Computed properties of Mn3Fe2Co (Cm)

The starting structure is that of Fe (Im-3m), with 1/2 of the Fe replaced by Mn and 1/6 of the Fe replaced by Co in one ordered arrangement.

We optimised the atoms and lattice with plane-wave PBEsol in VASP, keeping the symmetry. For comparison we relaxed it with the machine-learned potential MACE-MPA-0.

Computing times, on virtual CPUs of a shared Intel Xeon server
Method | k-points | One run
PBEsol (VASP) | 13×13×7 | not given
RPA@PBEsol (VASP) | n/a | not given
MACE-MPA-0 | n/a | under 1 s on 1 CPU
PBEsol+DMFT (w2dynamics) | 14×14×6 | 15 min on 16 CPUs
One run is the wall time to compute the 6-atom cell from scratch, at fixed geometry with those k-points, plus any analysis of its bands, orbitals and charges, which differs between methods. The RPA's time for a cell covers about twenty starts of its program, on the primitive cell and several k-meshes, which count as one run. DMFT's k-points and times are for primitive cells, which can have fewer atoms, and one run covers its bands and all the iterations of its loop.

The formation energy's elemental references include antiferromagnetic fcc Mn. The density of states is a broadened average over interpolated bands, and can be 20% or more from the value at the Fermi level itself. The spins were started parallel, and another order may lie lower.

The crystal is monoclinic, Cm (No. 8), with a = 8.821 Å, b = 2.756 Å, c = 5.560 Å, β = 108.3°. Its sites are Mn 2a (0.996, 0, 0.000), 2a (0.334, 0, 0.167), 2a (0.338, 0, 0.669); Fe 2a (0.666, 0, 0.333), 2a (0.999, 0, 0.499); Co 2a (0.667, 0, 0.832).

At 0 K, MACE-MPA-0 finds no imaginary vibration in a supercell of 48 atoms. In PBEsol it is unstable against its elements. The RPA's numerical error is about 5 meV per atom in a crystal with a clear gap and 15 in one without (40 in a magnetic metal), or at times three times that, so it doesn't resolve smaller differences. Its formation energies count from magnetic elements whose own energies can be 0.1 to 0.2 eV per atom off. In RPA@PBEsol (VASP), at the PBEsol geometry and so with some strain energy, this crystal's formation energy from the elements is 0.108 eV/atom.

Property | Method and value
Formation energy (eV/atom) | PBEsol gives 0.089, MACE-MPA-0 gives 0.042
Spin moment per atom (μB) | PBEsol gives 1.53
Volume per atom (Å³) | PBEsol gives 10.69, MACE-MPA-0 gives 11.37
Bulk modulus (GPa) | MACE-MPA-0 gives 81
Density of states at E_F (states/eV per atom) | PBEsol gives 1.35

It has no band gap in PBEsol, and the states at the Fermi level are mainly Mn d and Fe d. The force field MEAM disagrees on the bulk modulus, giving 159 GPa. Dynamical mean-field theory (PBEsol+DMFT in w2dynamics; U = 7.3 eV and J = 0.88 eV on Co d; U = 6.6 eV and J = 0.82 eV on Fe d; U = 6 eV and J = 0.76 eV on Mn d) describes the paramagnet at 600 K. Such results depend on U and J. The paramagnet is a bad metal, in which d electrons of Fe scatter too strongly to form quasiparticles, so it has no mass enhancement. It has unscreened d moments of up to 1.7 μB.